Relaxed structures: RuCoCu2

Films of RuCoCu2 with (110) faces were cut to different thicknesses. Each has the bulk's composition, and bare surfaces. The in-plane lattice was held at the bulk's, and all atoms relaxed.

The (110) surface of RuCoCu2 (P4/mmm), 3.5 Å film, spin-polarized, relaxed in PBEsol:
8
Lattice="7.5997 0 0 0 3.5253 0 0 0 14.7639" pbc="T T F"
Cu 1.818 1.763 6.491
Cu 5.782 1.763 6.491
Ru 3.8 0 6.622
Co 0 0 6.677
Co 0 1.763 8.087
Ru 3.8 1.763 8.142
Cu 1.818 0 8.273
Cu 5.782 0 8.273

The (110) surface of RuCoCu2 (P4/mmm), 3.5 Å film, spin-polarized, relaxed in r2SCAN (doubtful):
8
Lattice="7.6707 0 0 0 3.5585 0 0 0 14.7639" pbc="T T F"
Ru 3.835 0 6.548
Cu 1.853 1.779 6.511
Cu 5.817 1.779 6.511
Co 0 0 6.674
Co 0 1.779 8.09
Ru 3.835 1.779 8.215
Cu 1.853 0 8.253
Cu 5.817 0 8.253

The (110) surface of RuCoCu2 (P4/mmm), 5.3 Å film, spin-polarized, relaxed in PBEsol:
12
Lattice="7.5997 0 0 0 3.5253 0 0 0 16.5278" pbc="T T F"
Ru 3.8 0 6.511
Cu 1.817 1.763 6.545
Cu 5.782 1.763 6.545
Co 0 0 6.668
Cu 1.86 0 8.264
Cu 5.74 0 8.264
Co 0 1.763 8.264
Ru 3.8 1.763 8.264
Co 0 0 9.86
Ru 3.8 0 10.017
Cu 1.817 1.763 9.983
Cu 5.782 1.763 9.983

The (110) surface of RuCoCu2 (P4/mmm), 7.1 Å film, spin-polarized, relaxed in PBEsol:
16
Lattice="7.5997 0 0 0 3.5253 0 0 0 18.2917" pbc="T T F"
Ru 3.8 0 6.505
Cu 1.804 1.763 6.529
Cu 5.796 1.763 6.529
Co 0 0 6.723
Co 0 1.763 8.239
Ru 3.8 1.763 8.169
Cu 1.857 0 8.297
Cu 5.743 0 8.297
Cu 1.857 1.763 9.995
Cu 5.743 1.763 9.995
Co 0 0 10.053
Ru 3.8 0 10.123
Co 0 1.763 11.569
Cu 1.804 0 11.763
Cu 5.796 0 11.763
Ru 3.8 1.763 11.787

The (110) surface of RuCoCu2 (P4/mmm), 7.1 Å film, spin-polarized, relaxed in r2SCAN (doubtful):
16
Lattice="7.6707 0 0 0 3.5585 0 0 0 18.2917" pbc="T T F"
Ru 3.835 0 6.384
Cu 1.792 1.779 6.518
Cu 5.879 1.779 6.518
Co 0 0 6.628
Ru 3.835 1.779 8.116
Cu 1.898 0 8.271
Cu 5.773 0 8.271
Co 0 1.779 8.297
Co 0 0 9.995
Cu 1.898 1.779 10.021
Cu 5.773 1.779 10.021
Ru 3.835 0 10.176
Co 0 1.779 11.664
Cu 1.792 0 11.773
Cu 5.879 0 11.773
Ru 3.835 1.779 11.908

The (110) surface of RuCoCu2 (P4/mmm), 8.8 Å film, spin-polarized, relaxed in PBEsol:
20
Lattice="7.5997 0 0 0 3.5253 0 0 0 20.0556" pbc="T T F"
Ru 3.8 0 6.499
Cu 1.788 1.763 6.533
Cu 5.811 1.763 6.533
Co 0 0 6.715
Ru 3.8 1.763 8.165
Cu 1.847 0 8.294
Cu 5.752 0 8.294
Co 0 1.763 8.266
Co 0 0 10.028
Ru 3.8 0 10.028
Cu 1.836 1.763 10.028
Cu 5.764 1.763 10.028
Cu 1.847 0 11.762
Cu 5.752 0 11.762
Co 0 1.763 11.79
Ru 3.8 1.763 11.891
Co 0 0 13.34
Cu 1.788 1.763 13.522
Cu 5.811 1.763 13.522
Ru 3.8 0 13.556

The (110) surface of RuCoCu2 (P4/mmm), 8.8 Å film, spin-polarized, relaxed in r2SCAN (doubtful):
20
Lattice="7.6707 0 0 0 3.5585 0 0 0 20.0556" pbc="T T F"
Ru 3.835 0 6.388
Cu 1.792 1.779 6.538
Cu 5.878 1.779 6.538
Co 0 0 6.624
Ru 3.835 1.779 8.141
Cu 1.876 0 8.27
Cu 5.795 0 8.27
Co 0 1.779 8.321
Co 0 0 10.028
Ru 3.835 0 10.028
Cu 1.881 1.779 10.028
Cu 5.789 1.779 10.028
Co 0 1.779 11.735
Cu 1.876 0 11.785
Cu 5.795 0 11.785
Ru 3.835 1.779 11.915
Co 0 0 13.431
Cu 1.792 1.779 13.518
Cu 5.878 1.779 13.518
Ru 3.835 0 13.667
